Relaxed structures: GaN

The crystal structure of GaN was changed from wurtzite to zinc blende, NiAs type or rocksalt. The composition was held, and the atoms and the lattice relaxed within each structure's symmetry.

GaN (P63/mmc), unstable to distortion according to a learned potential, relaxed in LDA (Quantum ESPRESSO):
{"group": "P6_3/mmc", "cell": {"a": 2.944, "c": 4.997}, "sites": [["Ga", "2a", 0, 0, 0], ["N", "2c", "1/3", "2/3", 0.25]]}

GaN (Fm-3m), relaxed in LDA (Quantum ESPRESSO):
{"group": "Fm-3m", "cell": {"a": 4.185}, "sites": [["Ga", "4a", 0, 0, 0], ["N", "4b", 0, 0, 0.5]]}
